Relaxed structures: In3GaN4

In In3GaN4, one Ga atom in 8 was replaced by B or Pb. All runs used one cell of 64 atoms, in which the atoms and the lattice relaxed.

In3GaN4 (P-4m2), relaxed in r2SCAN+rVV10:
{"group": "P-4m2", "cell": {"a": 3.424, "c": 9.782}, "sites": [["Ga", "1b", 0.5, 0.5, 0], ["In", "1c", 0.5, 0.5, 0.5], ["In", "2e", 0, 0, 0.2358], ["N", "2g", 0, 0.5, 0.3679], ["N", "2g", 0, 0.5, 0.8968]]}

B substituting for Ga in In3GaN4 (P-4m2), 1 in 8, relaxed in r2SCAN:
{"group": "I-42m", "cell": {"a": 9.642, "c": 19.56}, "sites": [["B", "2a", 0, 0, 0], ["Ga", "2b", 0, 0, 0.5], ["Ga", "4c", 0, 0.5, 0], ["Ga", "8i", 0.2435, 0.2435, 0.0009], ["In", "4d", 0, 0.5, 0.25], ["In", "4e", 0, 0, 0.2511], ["In", "8i", 0.2493, 0.2493, 0.7505], ["In", "16j", 0.0003, 0.243, 0.1158], ["In", "16j", 0.0003, 0.2516, 0.3827], ["N", "8i", 0.1053, 0.1053, 0.9552], ["N", "8i", 0.1252, 0.1252, 0.1851], ["N", "8i", 0.1254, 0.1254, 0.6829], ["N", "8i", 0.1284, 0.1284, 0.4491], ["N", "16j", 0.1225, 0.372, 0.8175], ["N", "16j", 0.1238, 0.3737, 0.0513]]}

B substituting for Ga in In3GaN4 (P-4m2), 1 in 8, relaxed in PBEsol:
{"group": "I-42m", "cell": {"a": 9.624, "c": 19.533}, "sites": [["B", "2a", 0, 0, 0], ["Ga", "2b", 0, 0, 0.5], ["Ga", "4c", 0, 0.5, 0], ["Ga", "8i", 0.2431, 0.2431, 0.0008], ["In", "4d", 0, 0.5, 0.25], ["In", "4e", 0, 0, 0.2511], ["In", "8i", 0.2493, 0.2493, 0.7505], ["In", "16j", 0.0002, 0.2429, 0.1158], ["In", "16j", 0.0003, 0.2515, 0.3826], ["N", "8i", 0.1046, 0.1046, 0.9553], ["N", "8i", 0.1252, 0.1252, 0.1852], ["N", "8i", 0.1254, 0.1254, 0.683], ["N", "8i", 0.1285, 0.1285, 0.449], ["N", "16j", 0.1225, 0.3719, 0.8175], ["N", "16j", 0.1237, 0.3737, 0.0515]]}

B substituting for Ga in In3GaN4 (P-4m2), 1 in 8, relaxed in r2SCAN+rVV10:
{"group": "I-42m", "cell": {"a": 9.614, "c": 19.516}, "sites": [["B", "2a", 0, 0, 0], ["Ga", "2b", 0, 0, 0.5], ["Ga", "4c", 0, 0.5, 0], ["Ga", "8i", 0.2433, 0.2433, 0.0008], ["In", "4d", 0, 0.5, 0.25], ["In", "4e", 0, 0, 0.2512], ["In", "8i", 0.2493, 0.2493, 0.7505], ["In", "16j", 0.0002, 0.243, 0.1157], ["In", "16j", 0.0003, 0.2516, 0.3828], ["N", "8i", 0.1053, 0.1053, 0.9553], ["N", "8i", 0.1251, 0.1251, 0.1851], ["N", "8i", 0.1254, 0.1254, 0.6829], ["N", "8i", 0.1285, 0.1285, 0.4492], ["N", "16j", 0.1225, 0.372, 0.8175], ["N", "16j", 0.1237, 0.3737, 0.0513]]}

Pb substituting for Ga in In3GaN4 (P-4m2), 1 in 8, spin-polarized, relaxed in r2SCAN:
{"group": "I-42m", "cell": {"a": 9.774, "c": 19.697}, "sites": [["Ga", "2b", 0, 0, 0.5], ["Ga", "4c", 0, 0.5, 0], ["Ga", "8i", 0.2439, 0.2439, 0.4999], ["In", "4d", 0, 0.5, 0.25], ["In", "4e", 0, 0, 0.2494], ["In", "8i", 0.2498, 0.2498, 0.2499], ["In", "16j", 0.0001, 0.2487, 0.3814], ["In", "16j", 0.0006, 0.2557, 0.1203], ["N", "8i", 0.1219, 0.1219, 0.4476], ["N", "8i", 0.1249, 0.1249, 0.6847], ["N", "8i", 0.125, 0.125, 0.1834], ["N", "8i", 0.1417, 0.1417, 0.9409], ["N", "16j", 0.1223, 0.3732, 0.3148], ["N", "16j", 0.1243, 0.3742, 0.5519], ["Pb", "2a", 0, 0, 0]]}

Pb substituting for Ga in In3GaN4 (P-4m2), 1 in 8, spin-polarized, relaxed in PBEsol:
{"group": "I-42m", "cell": {"a": 9.754, "c": 19.652}, "sites": [["Ga", "2b", 0, 0, 0.5], ["Ga", "4c", 0, 0.5, 0], ["Ga", "8i", 0.2441, 0.2441, 0.5], ["In", "4d", 0, 0.5, 0.25], ["In", "4e", 0, 0, 0.2495], ["In", "8i", 0.2498, 0.2498, 0.2499], ["In", "16j", 0.0001, 0.2488, 0.3813], ["In", "16j", 0.0008, 0.2555, 0.1205], ["N", "8i", 0.1221, 0.1221, 0.4475], ["N", "8i", 0.1249, 0.1249, 0.6847], ["N", "8i", 0.125, 0.125, 0.1836], ["N", "8i", 0.1408, 0.1408, 0.941], ["N", "16j", 0.1225, 0.3732, 0.3148], ["N", "16j", 0.1243, 0.3742, 0.5521], ["Pb", "2a", 0, 0, 0]]}

Pb substituting for Ga in In3GaN4 (P-4m2), 1 in 8, spin-polarized, relaxed in r2SCAN+rVV10:
{"group": "I-42m", "cell": {"a": 9.745, "c": 19.648}, "sites": [["Ga", "2b", 0, 0, 0.5], ["Ga", "4c", 0, 0.5, 0], ["Ga", "8i", 0.2439, 0.2439, 0.4999], ["In", "4d", 0, 0.5, 0.25], ["In", "4e", 0, 0, 0.2494], ["In", "8i", 0.2498, 0.2498, 0.2499], ["In", "16j", 0.0001, 0.2487, 0.3815], ["In", "16j", 0.0007, 0.2557, 0.1203], ["N", "8i", 0.1219, 0.1219, 0.4477], ["N", "8i", 0.1249, 0.1249, 0.6847], ["N", "8i", 0.125, 0.125, 0.1834], ["N", "8i", 0.1416, 0.1416, 0.9409], ["N", "16j", 0.1223, 0.3731, 0.3148], ["N", "16j", 0.1243, 0.3742, 0.5519], ["Pb", "2a", 0, 0, 0]]}
